Relaxed structures: WSi2

In strained WSi2, one Si atom in 18 was replaced by Al, Zn or In. All runs used one cell of 27 atoms, in which the atoms and the lattice normal to the strained plane relaxed.

WSi2 (Immm), under -0.5% of biaxial strain in the (100) plane, relaxed in PBEsol (VASP):
{"group": "Immm", "cell": {"a": 3.186, "b": 3.214, "c": 7.775}, "sites": [["Si", "4i", 0, 0, 0.3344], ["W", "2a", 0, 0, 0]]}

Al substituting for Si in WSi2 (Immm), under -0.5% of biaxial strain in the (100) plane, 1 in 18, relaxed in PBEsol (VASP):
{"group": "Imm2", "cell": {"a": 9.557, "b": 9.668, "c": 7.775}, "sites": [["Al", "2b", 0, 0.5, 0.9979], ["Si", "2b", 0, 0.5, 0.3283], ["Si", "4c", 0.1661, 0, 0.8335], ["Si", "4c", 0.1688, 0, 0.5013], ["Si", "4d", 0, 0.1659, 0.3335], ["Si", "4d", 0, 0.1685, 0.0013], ["Si", "8e", 0.1663, 0.3335, 0.8321], ["Si", "8e", 0.1665, 0.3335, 0.5002], ["W", "2b", 0, 0.5, 0.6612], ["W", "4c", 0.1659, 0, 0.1666], ["W", "4d", 0, 0.1658, 0.6666], ["W", "8e", 0.169, 0.3308, 0.1694]]}

Zn substituting for Si in WSi2 (Immm), under -0.5% of biaxial strain in the (100) plane, 1 in 18, relaxed in PBEsol (VASP):
{"group": "Imm2", "cell": {"a": 9.557, "b": 9.661, "c": 7.775}, "sites": [["Si", "2b", 0, 0.5, 0.3248], ["Si", "4c", 0.1662, 0, 0.8335], ["Si", "4c", 0.1699, 0, 0.5016], ["Si", "4d", 0, 0.1659, 0.3336], ["Si", "4d", 0, 0.1696, 0.0015], ["Si", "8e", 0.1643, 0.3355, 0.8336], ["Si", "8e", 0.1663, 0.3336, 0.4995], ["W", "2b", 0, 0.5, 0.6579], ["W", "4c", 0.1658, 0, 0.1669], ["W", "4d", 0, 0.1657, 0.667], ["W", "8e", 0.1704, 0.3294, 0.1699], ["Zn", "2b", 0, 0.5, 0.9972]]}

In substituting for Si in WSi2 (Immm), under -0.5% of biaxial strain in the (100) plane, 1 in 18, relaxed in PBEsol (VASP):
{"group": "Imm2", "cell": {"a": 9.557, "b": 9.766, "c": 7.775}, "sites": [["In", "2b", 0, 0.5, 0.9952], ["Si", "2b", 0, 0.5, 0.3323], ["Si", "4c", 0.1658, 0, 0.8337], ["Si", "4c", 0.1683, 0, 0.5021], ["Si", "4d", 0, 0.1653, 0.3339], ["Si", "4d", 0, 0.168, 0.002], ["Si", "8e", 0.1661, 0.3338, 0.5001], ["Si", "8e", 0.1696, 0.3301, 0.8301], ["W", "2b", 0, 0.5, 0.654], ["W", "4c", 0.166, 0, 0.1672], ["W", "4d", 0, 0.1655, 0.6672], ["W", "8e", 0.1711, 0.3282, 0.1713]]}
